Relaxed structures: ScPdSb

One point defect at a time was put into ScPdSb: Sc vacancy; Pd-on-Sc antisite; Cu interstitial. The perfect cell has 24 atoms. Its lattice was held, and the atoms relaxed.

ScPdSb (F-43m), relaxed in r2SCAN:
{"group": "F-43m", "cell": {"a": 6.342}, "sites": [["Pd", "4c", 0.25, 0.25, 0.25], ["Sb", "4a", 0, 0, 0], ["Sc", "4b", 0, 0, 0.5]]}

A neutral Sc vacancy in ScPdSb (F-43m), 24-atom cell, relaxed in r2SCAN:
{"group": "F-43m", "cell": {"a": 12.684}, "sites": [["Pd", "16e", 0.1228, 0.1228, 0.8772], ["Pd", "16e", 0.1256, 0.1256, 0.3744], ["Sb", "4a", 0, 0, 0], ["Sb", "4b", 0, 0, 0.5], ["Sb", "24g", 0.0029, 0.25, 0.75], ["Sc", "4c", 0.25, 0.25, 0.25], ["Sc", "24f", 0, 0, 0.2511]]}

A neutral Sc vacancy in ScPdSb (F-43m), 24-atom cell, relaxed in PBEsol:
{"group": "F-43m", "cell": {"a": 12.583}, "sites": [["Pd", "16e", 0.1232, 0.1232, 0.8768], ["Pd", "16e", 0.1256, 0.1256, 0.3744], ["Sb", "4a", 0, 0, 0], ["Sb", "4b", 0, 0, 0.5], ["Sb", "24g", 0.0032, 0.25, 0.75], ["Sc", "4c", 0.25, 0.25, 0.25], ["Sc", "24f", 0, 0, 0.251]]}

A neutral Pd-on-Sc antisite in ScPdSb (F-43m), 24-atom cell, relaxed in r2SCAN:
{"group": "F-43m", "cell": {"a": 12.684}, "sites": [["Pd", "4d", 0.25, 0.25, 0.75], ["Pd", "16e", 0.1211, 0.1211, 0.8789], ["Pd", "16e", 0.1258, 0.1258, 0.3742], ["Sb", "4a", 0, 0, 0], ["Sb", "4b", 0, 0, 0.5], ["Sb", "24g", 0.0044, 0.25, 0.75], ["Sc", "4c", 0.25, 0.25, 0.25], ["Sc", "24f", 0, 0, 0.2505]]}

A neutral Pd-on-Sc antisite in ScPdSb (F-43m), 24-atom cell, relaxed in PBEsol:
{"group": "F-43m", "cell": {"a": 12.583}, "sites": [["Pd", "4d", 0.25, 0.25, 0.75], ["Pd", "16e", 0.1215, 0.1215, 0.8785], ["Pd", "16e", 0.1258, 0.1258, 0.3742], ["Sb", "4a", 0, 0, 0], ["Sb", "4b", 0, 0, 0.5], ["Sb", "24g", 0.0046, 0.25, 0.75], ["Sc", "4c", 0.25, 0.25, 0.25], ["Sc", "24f", 0, 0, 0.2506]]}

A neutral Cu interstitial in ScPdSb (F-43m), 24-atom cell, relaxed in r2SCAN:
{"group": "F-43m", "cell": {"a": 12.684}, "sites": [["Cu", "4d", 0.25, 0.25, 0.75], ["Pd", "4a", 0, 0, 0], ["Pd", "4b", 0, 0, 0.5], ["Pd", "24g", 0.001, 0.25, 0.25], ["Sb", "16e", 0.1245, 0.1245, 0.6245], ["Sb", "16e", 0.1254, 0.1254, 0.1254], ["Sc", "16e", 0.1231, 0.1231, 0.8769], ["Sc", "16e", 0.1252, 0.1252, 0.3748]]}

A neutral Cu interstitial in ScPdSb (F-43m), 24-atom cell, relaxed in PBEsol:
{"group": "F-43m", "cell": {"a": 12.583}, "sites": [["Cu", "4d", 0.25, 0.25, 0.75], ["Pd", "4a", 0, 0, 0], ["Pd", "4b", 0, 0, 0.5], ["Pd", "24g", 0.0006, 0.25, 0.25], ["Sb", "16e", 0.1243, 0.1243, 0.6243], ["Sb", "16e", 0.1254, 0.1254, 0.1254], ["Sc", "16e", 0.1231, 0.1231, 0.8769], ["Sc", "16e", 0.1253, 0.1253, 0.3747]]}
